Relaxed structures: BaLaRu2Ge2

One point defect at a time was put into BaLaRu2Ge2: Ge vacancy (site 1 of 2); Ru-on-Ge antisite (site 1 of 2); Ge vacancy (site 2 of 2). The perfect cell has 24 atoms. Its lattice was held, and the atoms relaxed.

A neutral Ge vacancy (site 1 of 2) in BaLaRu2Ge2 (P4mm), 24-atom cell, relaxed in r2SCAN:
{"group": "I4mm", "cell": {"a": 8.699, "c": 15.771}, "sites": [["Ba", "2a", 0, 0, 0.0011], ["Ba", "2a", 0, 0, 0.5109], ["Ba", "4b", 0, 0.5, 0.0059], ["Ge", "2a", 0, 0, 0.7539], ["Ge", "4b", 0, 0.5, 0.2486], ["Ge", "8c", 0.2498, 0.2498, 0.5959], ["La", "8c", 0.236, 0.236, 0.2959], ["Ru", "8d", 0, 0.248, 0.6737], ["Ru", "8d", 0, 0.2505, 0.1733]]}

A neutral Ge vacancy (site 1 of 2) in BaLaRu2Ge2 (P4mm), 24-atom cell, relaxed in PBEsol:
{"group": "I4mm", "cell": {"a": 8.629, "c": 15.208}, "sites": [["Ba", "2a", 0, 0, 0.5078], ["Ba", "2a", 0, 0, 0.9979], ["Ba", "4b", 0, 0.5, 0.0038], ["Ge", "2a", 0, 0, 0.7569], ["Ge", "4b", 0, 0.5, 0.252], ["Ge", "8c", 0.2494, 0.2494, 0.0919], ["La", "8c", 0.2368, 0.2368, 0.2997], ["Ru", "8d", 0, 0.2479, 0.673], ["Ru", "8d", 0, 0.2483, 0.1742]]}

A neutral Ru-on-Ge antisite (site 1 of 2) in BaLaRu2Ge2 (P4mm), 24-atom cell, relaxed in r2SCAN:
{"group": "I4mm", "cell": {"a": 8.699, "c": 15.771}, "sites": [["Ba", "2a", 0, 0, 0.0068], ["Ba", "2a", 0, 0, 0.5028], ["Ba", "4b", 0, 0.5, 0.0023], ["Ge", "2a", 0, 0, 0.7469], ["Ge", "4b", 0, 0.5, 0.2465], ["Ge", "8c", 0.2492, 0.2492, 0.0953], ["La", "8c", 0.2349, 0.2349, 0.3013], ["Ru", "2a", 0, 0, 0.2767], ["Ru", "8d", 0, 0.2495, 0.1715], ["Ru", "8d", 0, 0.2498, 0.6698]]}

A neutral Ru-on-Ge antisite (site 1 of 2) in BaLaRu2Ge2 (P4mm), 24-atom cell, relaxed in PBEsol:
{"group": "I4mm", "cell": {"a": 8.629, "c": 15.208}, "sites": [["Ba", "2a", 0, 0, 0.003], ["Ba", "2a", 0, 0, 0.5012], ["Ba", "4b", 0, 0.5, 0.5], ["Ge", "2a", 0, 0, 0.7507], ["Ge", "4b", 0, 0.5, 0.2501], ["Ge", "8c", 0.2488, 0.2488, 0.0911], ["La", "8c", 0.2364, 0.2364, 0.3049], ["Ru", "2a", 0, 0, 0.2798], ["Ru", "8d", 0, 0.2484, 0.1715], ["Ru", "8d", 0, 0.2497, 0.6695]]}

A neutral Ge vacancy (site 2 of 2) in BaLaRu2Ge2 (P4mm), 24-atom cell, relaxed in r2SCAN:
{"group": "I4mm", "cell": {"a": 8.699, "c": 15.771}, "sites": [["Ba", "8c", 0.2385, 0.2385, 0.2619], ["Ge", "2a", 0, 0, 0.8384], ["Ge", "4b", 0, 0.5, 0.3443], ["Ge", "8c", 0.247, 0.247, 0.9979], ["La", "2a", 0, 0, 0.0487], ["La", "2a", 0, 0, 0.5523], ["La", "4b", 0, 0.5, 0.0496], ["Ru", "8d", 0, 0.2479, 0.917], ["Ru", "8d", 0, 0.2562, 0.427]]}

A neutral Ge vacancy (site 2 of 2) in BaLaRu2Ge2 (P4mm), 24-atom cell, relaxed in PBEsol:
{"group": "I4mm", "cell": {"a": 8.629, "c": 15.208}, "sites": [["Ba", "8c", 0.2398, 0.2398, 0.2592], ["Ge", "2a", 0, 0, 0.8328], ["Ge", "4b", 0, 0.5, 0.3409], ["Ge", "8c", 0.2475, 0.2475, 0.0015], ["La", "2a", 0, 0, 0.0517], ["La", "2a", 0, 0, 0.5568], ["La", "4b", 0, 0.5, 0.053], ["Ru", "8d", 0, 0.2471, 0.9169], ["Ru", "8d", 0, 0.2529, 0.4257]]}
